RbCo9Au5 (P63/mmc)

The starting structure is that of CsAu5Ga9 (P63/mmc), with Ga replaced by Co, and Cs replaced by Rb.

Method
VASP relaxed the atoms and the lattice in PBE, with PBE PAW potentials (Co, Rb_sv, Au), a 520 eV cutoff, Gaussian smearing of 0.1 eV and 4×4×3 k-points along the computed cell's own vectors. The spins are collinear and spin–orbit coupling is left out, so no moment has an orbital part. An atom's moment is the part within a sphere round it, so the atoms' moments needn't add up to the cell's. In a test, such moments on V to Ni lay typically 0.2 to 0.4 μB from measured ordered moments.

Computing times, on virtual CPUs of a shared Intel Xeon server
Method | k-points | Work | Runs | Total CPU time
PBE (VASP) | 4×4×3 | 1 cell of 30 atoms, relaxed | 2 | 1.9 h
A total includes any relaxation, mostly from another method's geometry, and further runs for band edges, spin states, other properties or references, whose cells and meshes can differ.

The PBE formation energy is against the pure elements, each relaxed by the same method, and has no fitted corrections. In a test on known compounds, such values lay typically 0.05 eV per atom from measured enthalpies, and over 0.18 in one case of ten.

Results
Net spin moment of the 30-atom cell: PBE gives 33.76 μB
Formation energy: PBE gives 0.377 eV/atom
Volume: PBE gives 17.46 Å³ per atom

In PBE the state given has parallel spins, and no gap or one of under 0.1 eV. Its spins started with sizes of 2.5 μB on Co. The crystal was relaxed from a start with parallel spins. No other order was tried, so the true one is left open. The relaxation kept the symmetry of the atoms and their starting spins. Any distortions of under 0.02 Å were then averaged out.

As the formation energy is positive, the crystal is unstable against its elements in this method.

Structure
The crystal is hexagonal, P63/mmc (No. 194), with a = 7.325 Å, c = 11.275 Å. These and the sites are of the conventional cell, and the computed one has 30 atoms.

Element | Site | Position | Spin moment in PBE (μB)
Co | 12k | 0.0793, 0.5396, 0.1396 | 1.94
Co | 6h | 0.4581, 0.2291, 1/4 | 1.74
Rb | 2a | 0, 0, 0 | −0.02
Au | 4f | 2/3, 1/3, 0.0447 | 0.08
Au | 6h | 0.1279, 0.2558, 1/4 | 0.07